Relaxed structures: MnFeCo2Ni4

A uniaxial stress strained MnFeCo2Ni4 along [001]. Positive strain is tensile. Indices refer to the conventional cell of the ordered crystal (C2/m). On the cubic axes of the simpler crystal in which Co and Ni aren't told apart, [001] is of the type <110>. The atoms and the rest of the lattice relaxed, so that the only stress is the imposed one.

MnFeCo2Ni4 (C2/m), -1.2% uniaxial strain along [001], spin-polarized, relaxed in PBEsol (VASP):
{"group": "C2/m", "cell": {"a": 8.55, "b": 4.918, "c": 4.893, "beta": 124.8}, "sites": [["Co", "4e", 0.25, 0.25, 0], ["Fe", "2d", 0, 0.5, 0.5], ["Mn", "2a", 0, 0, 0], ["Ni", "2b", 0, 0.5, 0], ["Ni", "2c", 0, 0, 0.5], ["Ni", "4f", 0.25, 0.25, 0.5]]}

MnFeCo2Ni4 (C2/m), -2.4% uniaxial strain along [001], spin-polarized, relaxed in PBEsol (VASP):
{"group": "C2/m", "cell": {"a": 8.559, "b": 4.914, "c": 4.833, "beta": 124.27}, "sites": [["Co", "4e", 0.25, 0.25, 0], ["Fe", "2d", 0, 0.5, 0.5], ["Mn", "2a", 0, 0, 0], ["Ni", "2b", 0, 0.5, 0], ["Ni", "2c", 0, 0, 0.5], ["Ni", "4f", 0.25, 0.25, 0.5]]}

MnFeCo2Ni4 (C2/m), -3.6% uniaxial strain along [001], spin-polarized, relaxed in PBEsol (VASP):
{"group": "C2/m", "cell": {"a": 8.569, "b": 4.911, "c": 4.774, "beta": 123.74}, "sites": [["Co", "4e", 0.25, 0.25, 0], ["Fe", "2d", 0, 0.5, 0.5], ["Mn", "2a", 0, 0, 0], ["Ni", "2b", 0, 0.5, 0], ["Ni", "2c", 0, 0, 0.5], ["Ni", "4f", 0.25, 0.25, 0.5]]}

MnFeCo2Ni4 (C2/m), -3.6% uniaxial strain along [001], other dimensions held, spin-polarized, relaxed in PBEsol (VASP):
{"group": "C2/m", "cell": {"a": 8.439, "b": 4.923, "c": 4.774, "beta": 124.35}, "sites": [["Co", "4e", 0.25, 0.25, 0], ["Fe", "2d", 0, 0.5, 0.5], ["Mn", "2a", 0, 0, 0], ["Ni", "2b", 0, 0.5, 0], ["Ni", "2c", 0, 0, 0.5], ["Ni", "4f", 0.25, 0.25, 0.5]]}
